Crystal record: Ag2NiAl (P4/mmm)

This crystal was derived from Ag2CuAl (Cmmm; itself made from Ag by substitution) by replacing Cu by Ni.

How was it computed?
The DFT code relaxed the cell in PBEsol, with the DFT code's soft PAW datasets, plane waves to 420 eV, Gaussian smearing of 0.1 eV. A copy was also relaxed with the machine-learned potential MACE-MPA-0 and r2SCAN+rVV10.

Computing times, on virtual CPUs of a shared Intel Xeon (Granite Rapids) server
Method | k-points | One run
PBEsol | 10×10×10 | 39 s on 1 CPU
r2SCAN+rVV10 | 10×10×10 | 46 s on 1 CPU
MACE-MPA-0 | n/a | under 1 s on 1 CPU
One run is the wall time to compute the 4-atom cell from scratch, at fixed geometry with those k-points, plus any analysis of its bands, orbitals and charges, which differs between methods.

A machine-learned potential finds that this structure, once disturbed, distorts and gains at least 7 meV per atom. The density of states is a broadened average over interpolated bands, and can be 20% or more from the value at the Fermi level itself. The properties listed below are for a state with no moment on Ni. The Fermi velocity is from interpolated bands, which at times puts it 10 to 20% too low.

Where are the atoms?
{"space_group": "P4/mmm (No. 123)", "abc_angstrom": [3.835, 3.835, 3.909], "angles": [90, 90, 90], "sites": [["Al", "1a", 0, 0, 0], ["Ni", "1c", 0.5, 0.5, 0], ["Ag", "2e", 0, 0.5, 0.5]]}

What is known of its stability?
At 0 K, PBEsol finds no imaginary vibration at the zone centre, though MACE-MPA-0 finds it unstable, with imaginary vibration in a supercell of 32 atoms (down to 27i cm⁻¹).

What does the calculation predict?
Formation energy (eV/atom): PBEsol gives −0.092, MACE-MPA-0 gives −0.056, r2SCAN+rVV10 gives −0.017
Volume per atom (Å³): PBEsol gives 14.38, MACE-MPA-0 gives 15.10, r2SCAN+rVV10 gives 14.47
Bulk modulus (GPa): MACE-MPA-0 gives 114
Density of states at E_F (states/eV per atom): PBEsol gives 0.49, r2SCAN+rVV10 gives 0.46
Highest phonon at Γ (cm⁻¹): PBEsol gives 272, MACE-MPA-0 gives 254
Mean Fermi velocity (10⁵ m/s): PBEsol gives 5.7, r2SCAN+rVV10 gives 6.0

It has no band gap in PBEsol.